Relaxed structures: Co5Cu

The amount of Fe in Co5Cu was varied, by putting it in place of one Co atom (next to 10 Co and 2 Cu) in cells of 24 and 12 atoms. In each cell the atoms and the lattice relaxed.

Fe substituting for Co (next to 10 Co and 2 Cu) in Co5Cu (Pmn21), 5% Fe, spin-polarized, relaxed in PBEsol:
24
Lattice="-2.4669 -0.0007 -4.277 2.4669 -0.0007 -4.277 0 -12.0172 -0.0018" pbc="T T T"
Co -0.002 -11.979 -7.132
Co 0.001 -8.024 -7.13
Cu -0.003 -4.009 -7.128
Co 0.002 -10.045 -5.71
Co 0.003 -5.987 -5.678
Co 0.002 -1.981 -5.712
Cu -1.233 -8.021 -4.998
Cu 1.233 -8.022 -4.997
Co -1.233 -4.008 -4.99
Co 1.233 -3.984 -4.986
Co -1.233 -0.002 -4.999
Co 1.233 -0.031 -4.996
Co -1.233 -10.039 -3.582
Co 1.233 -10.033 -3.582
Fe -1.233 -1.978 -3.578
Co 1.233 -1.973 -3.562
Co -1.233 -6.039 -3.542
Co 1.233 -6.045 -3.541
Co 0.002 -11.979 -2.855
Co -0.001 -8.023 -2.853
Cu 0.003 -4.008 -2.851
Co -0.002 -10.044 -1.433
Co -0.003 -5.987 -1.401
Co -0.002 -1.981 -1.435

Fe substituting for Co (next to 10 Co and 2 Cu) in Co5Cu (Pmn21), 10% Fe, spin-polarized, relaxed in PBEsol:
12
Lattice="-2.4717 0 0 0 0.0009 -4.2676 0 -12.0568 0.0026" pbc="T T T"
Co -1.236 -10.065 -3.575
Fe -1.236 -1.988 -3.558
Co -1.236 -6.065 -3.531
Co 0 -11.999 -2.847
Co 0 -8.05 -2.846
Cu 0 -4.033 -2.837
Co 0 -10.072 -1.429
Co 0 -6.013 -1.393
Co 0 -1.99 -1.423
Cu -1.236 -8.047 -0.718
Co -1.236 -4.009 -0.705
Co -1.236 -0.005 -0.729
